Relaxed structures: Ti2CrIr2CuGa2

In Ti2CrIr2CuGa2, every Ti atom was replaced by V, Mn, Zr or Hf. Each began in the structure of Ti2CrIr2CuGa2, and the atoms and the lattice relaxed within its symmetry.

V2CrIr2CuGa2 (P-4m2), held on the lattice of Ti2CrIr2CuGa2, relaxed in PBEsol (GPAW):
{"group": "P-4m2", "cell": {"a": 4.257, "c": 6.043}, "sites": [["Cr", "1a", 0, 0, 0], ["Cu", "1c", 0.5, 0.5, 0.5], ["Ga", "2g", 0, 0.5, 0.2583], ["Ir", "1b", 0.5, 0.5, 0], ["Ir", "1d", 0, 0, 0.5], ["V", "2g", 0, 0.5, 0.7686]]}
